Relaxed structures: Sr2TiO4

In Sr2TiO4, one Sr atom in 10 was replaced by Cd, Ce or Er. All runs used one cell of 35 atoms, in which the atoms and the lattice relaxed.

Sr2TiO4 (I4/mmm), relaxed in PBEsol:
{"group": "I4/mmm", "cell": {"a": 3.871, "c": 12.49}, "sites": [["O", "4c", 0, 0.5, 0], ["O", "4e", 0, 0, 0.1586], ["Sr", "4e", 0, 0, 0.3548], ["Ti", "2a", 0, 0, 0]]}

Sr2TiO4 (I4/mmm), relaxed in B3LYP:
{"group": "I4/mmm", "cell": {"a": 3.915, "c": 12.661}, "sites": [["O", "4c", 0, 0.5, 0], ["O", "4e", 0, 0, 0.1572], ["Sr", "4e", 0, 0, 0.3543], ["Ti", "2a", 0, 0, 0]]}

Cd substituting for Sr in Sr2TiO4 (I4/mmm), 1 in 10, relaxed in PBEsol:
{"group": "I4", "cell": {"a": 8.657, "c": 12.412}, "sites": [["Cd", "2a", 0, 0, 0.4428], ["O", "2a", 0, 0, 0.6153], ["O", "2a", 0, 0, 0.9596], ["O", "4b", 0, 0.5, 0.2936], ["O", "8c", 0.0981, 0.1986, 0.3076], ["O", "8c", 0.1002, 0.1961, 0.7961], ["O", "8c", 0.1032, 0.7082, 0.1429], ["O", "8c", 0.1064, 0.6808, 0.4582], ["Sr", "2a", 0, 0, 0.1597], ["Sr", "8c", 0.0994, 0.7059, 0.653], ["Sr", "8c", 0.1027, 0.6959, 0.9468], ["Ti", "2a", 0, 0, 0.8115], ["Ti", "8c", 0.0995, 0.6992, 0.3014]]}

Cd substituting for Sr in Sr2TiO4 (I4/mmm), 1 in 10, relaxed in r2SCAN:
{"group": "I4", "cell": {"a": 8.69, "c": 12.509}, "sites": [["Cd", "2a", 0, 0, 0.8431], ["O", "2a", 0, 0, 0.0157], ["O", "2a", 0, 0, 0.3586], ["O", "4b", 0, 0.5, 0.1948], ["O", "8c", 0.0981, 0.1984, 0.7071], ["O", "8c", 0.1002, 0.1962, 0.1964], ["O", "8c", 0.1022, 0.7071, 0.5435], ["O", "8c", 0.1058, 0.6835, 0.8576], ["Sr", "2a", 0, 0, 0.5592], ["Sr", "8c", 0.099, 0.7058, 0.0529], ["Sr", "8c", 0.1029, 0.6959, 0.3469], ["Ti", "2a", 0, 0, 0.2113], ["Ti", "8c", 0.0994, 0.6995, 0.7014]]}

Cd substituting for Sr in Sr2TiO4 (I4/mmm), 1 in 10, relaxed in B3LYP:
{"group": "I4", "cell": {"a": 8.757, "c": 12.604}, "sites": [["Cd", "2a", 0, 0, 0.8402], ["O", "2a", 0, 0, 0.0098], ["O", "2a", 0, 0, 0.3596], ["O", "4b", 0, 0.5, 0.1927], ["O", "8c", 0.0975, 0.1988, 0.7084], ["O", "8c", 0.0998, 0.1949, 0.1963], ["O", "8c", 0.1045, 0.7086, 0.5448], ["O", "8c", 0.1067, 0.6792, 0.8563], ["Sr", "2a", 0, 0, 0.5598], ["Sr", "8c", 0.0988, 0.7082, 0.0522], ["Sr", "8c", 0.1034, 0.6948, 0.3479], ["Ti", "2a", 0, 0, 0.2151], ["Ti", "8c", 0.0993, 0.6986, 0.7015]]}

Cd substituting for Sr in Sr2TiO4 (I4/mmm), 1 in 10, relaxed in HSE06:
{"group": "I4", "cell": {"a": 8.678, "c": 12.472}, "sites": [["Cd", "2a", 0, 0, 0.8422], ["O", "2a", 0, 0, 0.0141], ["O", "2a", 0, 0, 0.3582], ["O", "4b", 0, 0.5, 0.1942], ["O", "8c", 0.098, 0.1985, 0.7077], ["O", "8c", 0.1, 0.1958, 0.1963], ["O", "8c", 0.1028, 0.7078, 0.5443], ["O", "8c", 0.106, 0.6821, 0.8569], ["Sr", "2a", 0, 0, 0.5595], ["Sr", "8c", 0.0991, 0.7065, 0.0527], ["Sr", "8c", 0.1027, 0.6954, 0.3471], ["Ti", "2a", 0, 0, 0.2121], ["Ti", "8c", 0.0995, 0.6992, 0.7014]]}

Ce substituting for Sr in Sr2TiO4 (I4/mmm), 1 in 10, spin-polarized, relaxed in PBEsol:
{"group": "I4", "cell": {"a": 8.676, "c": 12.42}, "sites": [["Ce", "2a", 0, 0, 0.4427], ["O", "2a", 0, 0, 0.6275], ["O", "2a", 0, 0, 0.9606], ["O", "4b", 0, 0.5, 0.3081], ["O", "8c", 0.0953, 0.7216, 0.461], ["O", "8c", 0.0972, 0.695, 0.1402], ["O", "8c", 0.0992, 0.1977, 0.2975], ["O", "8c", 0.1, 0.1996, 0.801], ["Sr", "2a", 0, 0, 0.1552], ["Sr", "8c", 0.0977, 0.7032, 0.6565], ["Sr", "8c", 0.1062, 0.6971, 0.9437], ["Ti", "2a", 0, 0, 0.8088], ["Ti", "8c", 0.0992, 0.7002, 0.2973]]}

Ce substituting for Sr in Sr2TiO4 (I4/mmm), 1 in 10, spin-polarized, relaxed in r2SCAN:
{"group": "I4", "cell": {"a": 8.716, "c": 12.529}, "sites": [["Ce", "2a", 0, 0, 0.8438], ["O", "2a", 0, 0, 0.0293], ["O", "2a", 0, 0, 0.359], ["O", "4b", 0, 0.5, 0.2053], ["O", "8c", 0.0966, 0.7154, 0.8602], ["O", "8c", 0.0979, 0.6975, 0.5412], ["O", "8c", 0.099, 0.1978, 0.699], ["O", "8c", 0.1002, 0.1994, 0.2004], ["Sr", "2a", 0, 0, 0.555], ["Sr", "8c", 0.0988, 0.7024, 0.0563], ["Sr", "8c", 0.1036, 0.6972, 0.344], ["Ti", "2a", 0, 0, 0.2075], ["Ti", "8c", 0.0998, 0.6999, 0.6976]]}

Er substituting for Sr in Sr2TiO4 (I4/mmm), 1 in 10, spin-polarized, relaxed in PBEsol:
{"group": "I4", "cell": {"a": 8.651, "c": 12.401}, "sites": [["Er", "2a", 0, 0, 0.8456], ["O", "2a", 0, 0, 0.0319], ["O", "2a", 0, 0, 0.3596], ["O", "4b", 0, 0.5, 0.2088], ["O", "8c", 0.0941, 0.7242, 0.8599], ["O", "8c", 0.0975, 0.6937, 0.5403], ["O", "8c", 0.0995, 0.1977, 0.6961], ["O", "8c", 0.1001, 0.2003, 0.2018], ["Sr", "2a", 0, 0, 0.5555], ["Sr", "8c", 0.0971, 0.7042, 0.0552], ["Sr", "8c", 0.1085, 0.6975, 0.3444], ["Ti", "2a", 0, 0, 0.2059], ["Ti", "8c", 0.0985, 0.701, 0.6983]]}

Er substituting for Sr in Sr2TiO4 (I4/mmm), 1 in 10, spin-polarized, relaxed in r2SCAN:
{"group": "I4", "cell": {"a": 8.688, "c": 12.498}, "sites": [["Er", "2a", 0, 0, 0.8456], ["O", "2a", 0, 0, 0.0276], ["O", "2a", 0, 0, 0.36], ["O", "4b", 0, 0.5, 0.2094], ["O", "8c", 0.0927, 0.7277, 0.8595], ["O", "8c", 0.0977, 0.6935, 0.5409], ["O", "8c", 0.0992, 0.1972, 0.6959], ["O", "8c", 0.1001, 0.2001, 0.2022], ["Sr", "2a", 0, 0, 0.5556], ["Sr", "8c", 0.0969, 0.7057, 0.0553], ["Sr", "8c", 0.1096, 0.6962, 0.3444], ["Ti", "2a", 0, 0, 0.2094], ["Ti", "8c", 0.0983, 0.701, 0.6976]]}
